Co4TlGaO7 (P63/mmc)

The starting structure is that of Zn4InGaO7 (P63/mmc), with Zn replaced by Co, and In replaced by Tl.

Method
VASP relaxed the atoms and the lattice in PBE+U, with PBE PAW potentials (O, Co, Ga_d, Tl_d), a 520 eV cutoff, Gaussian smearing of 0.05 eV, U = 3.32 eV on Co d and 8×8×1 k-points along the computed cell's own vectors. r2SCAN was run once at that geometry, with no U, from the same starting spins. The spins are collinear and spin–orbit coupling is left out, so no moment has an orbital part. An atom's moment is the part within a sphere round it, so the atoms' moments needn't add up to the cell's. In a test, such moments on V to Ni lay typically 0.2 to 0.4 μB from measured ordered moments. In a test, a search of spin orders like the one below ended with antiparallel spins for three in four known antiferromagnets, and with parallel ones for seven in eight ferromagnets.

Computing times, on virtual CPUs of a shared server
Method | k-points | Work | Runs | Total CPU time
PBE+U (VASP) | 8×8×1 | 1 cell of 26 atoms, relaxed | 12 | 9.2 h
r2SCAN (VASP) | 8×8×1 | 1 cell of 26 atoms, fixed geometry | 1 | 72 min
A total includes any relaxation, mostly from another method's geometry, and further runs for band edges, spin states, other properties or references, whose cells and meshes can differ.

The PBE+U formation energy is against the pure elements, each relaxed by the same method but with no U on Co. It includes the fitted corrections of Wang et al. (2021) that the Materials Project uses: −0.687 eV for each O and −1.638 eV for each Co. In a test on known compounds, such values lay typically 0.05 eV per atom from measured enthalpies, and over 0.18 in one case of ten. It doesn't show whether the crystal is stable against other compounds.

Results
Property | Method and value
Net spin moment of the 26-atom cell | PBE+U gives 0.00 μB, r2SCAN gives 0.00 μB
Formation energy | PBE+U gives −1.430 eV/atom
Volume | PBE+U gives 12.57 Å³ per atom

In PBE+U the state given has antiparallel spins that cancel, and a gap at the computed k-points. Its spins started with sizes of 4 μB on Co. The crystal was first relaxed from a start with parallel spins, and two other patterns of signs were then tried at that geometry. The lower lay 19 meV per atom of Co below the first state, so it was relaxed in its turn and is the one given. The first had parallel spins, with a net moment of 24.00 μB for this cell. An order that wasn't tried may lie lower. The relaxation kept the symmetry of the atoms and their starting spins. Any distortions of under 0.02 Å were then averaged out.

Structure
The crystal is hexagonal (P63/mmc). Its 26-atom cell in extended XYZ format, in Å:
26
Lattice="3.3865 0 0 -1.6933 2.9328 0 0 0 32.8996" pbc="T T T"
O 0 1.955 31.693
O 1.693 0.978 1.207
O 1.693 0.978 15.243
O 0 1.955 17.656
O 0 0 29.151
O 0 0 3.748
O 0 0 12.701
O 0 0 20.198
O 0 1.955 26.63
O 1.693 0.978 6.27
O 1.693 0.978 10.18
O 0 1.955 22.719
O 0 0 24.675
O 0 0 8.225
Co 0 1.955 29.732
Co 1.693 0.978 3.167
Co 1.693 0.978 13.282
Co 0 1.955 19.617
Co 0 0 27.177
Co 0 0 5.723
Co 0 0 10.727
Co 0 0 22.172
Ga 0 1.955 24.675
Ga 1.693 0.978 8.225
Tl 0 0 0
Tl 0 0 16.45

Spin moments in μB, in the same order of atoms:
PBE+U: 0.02 −0.02 0.02 −0.02 0.07 −0.07 0.07 −0.07 −0.11 0.11 −0.11 0.11 0.00 0.00 2.68 −2.68 2.68 −2.68 −2.69 2.69 −2.69 2.69 0.00 0.00 0.00 0.00
r2SCAN: 0.04 −0.04 0.04 −0.04 0.10 −0.10 0.10 −0.10 −0.16 0.16 −0.16 0.16 0.00 0.00 2.63 −2.63 2.63 −2.63 −2.62 2.62 −2.62 2.62 0.00 0.00 0.00 0.00